Relaxed structures: SrPd2Si2

In SrPd2Si2, every Sr atom was replaced by Ca, Y or Lu. Each began in the structure of SrPd2Si2, and the atoms and the lattice relaxed within its symmetry.

SrPd2Si2 (I4/mmm), relaxed in PBEsol (VASP):
{"group": "I4/mmm", "cell": {"a": 4.267, "c": 9.952}, "sites": [["Pd", "4d", 0, 0.5, 0.25], ["Si", "4e", 0, 0, 0.3735], ["Sr", "2a", 0, 0, 0]]}

SrPd2Si2 (I4/mmm), relaxed in LDA (GPAW):
{"group": "I4/mmm", "cell": {"a": 4.233, "c": 9.877}, "sites": [["Pd", "4d", 0, 0.5, 0.25], ["Si", "4e", 0, 0, 0.3735], ["Sr", "2a", 0, 0, 0]]}

SrPd2Si2 (I4/mmm), relaxed in rSCAN (VASP):
{"group": "I4/mmm", "cell": {"a": 4.309, "c": 9.977}, "sites": [["Pd", "4d", 0, 0.5, 0.25], ["Si", "4e", 0, 0, 0.3734], ["Sr", "2a", 0, 0, 0]]}

CaPd2Si2 (I4/mmm), relaxed in LDA (GPAW):
{"group": "I4/mmm", "cell": {"a": 4.128, "c": 9.774}, "sites": [["Ca", "2a", 0, 0, 0], ["Pd", "4d", 0, 0.5, 0.25], ["Si", "4e", 0, 0, 0.3791]]}

LuPd2Si2 (I4/mmm), relaxed in PBEsol (VASP):
{"group": "I4/mmm", "cell": {"a": 4.043, "c": 9.941}, "sites": [["Lu", "2a", 0, 0, 0], ["Pd", "4d", 0, 0.5, 0.25], ["Si", "4e", 0, 0, 0.3853]]}

LuPd2Si2 (I4/mmm), relaxed in LDA (GPAW):
{"group": "I4/mmm", "cell": {"a": 4.006, "c": 9.879}, "sites": [["Lu", "2a", 0, 0, 0], ["Pd", "4d", 0, 0.5, 0.25], ["Si", "4e", 0, 0, 0.3855]]}

LuPd2Si2 (I4/mmm), relaxed in rSCAN (VASP):
{"group": "I4/mmm", "cell": {"a": 4.076, "c": 9.955}, "sites": [["Lu", "2a", 0, 0, 0], ["Pd", "4d", 0, 0.5, 0.25], ["Si", "4e", 0, 0, 0.3855]]}

CaPd2Si2 (I4/mmm), held on the lattice of SrPd2Si2, relaxed in PBEsol (VASP):
{"group": "I4/mmm", "cell": {"a": 4.267, "c": 9.952}, "sites": [["Ca", "2a", 0, 0, 0], ["Pd", "4d", 0, 0.5, 0.25], ["Si", "4e", 0, 0, 0.3757]]}

CaPd2Si2 (I4/mmm), held on the lattice of SrPd2Si2, relaxed in LDA (GPAW):
{"group": "I4/mmm", "cell": {"a": 4.233, "c": 9.877}, "sites": [["Ca", "2a", 0, 0, 0], ["Pd", "4d", 0, 0.5, 0.25], ["Si", "4e", 0, 0, 0.3757]]}
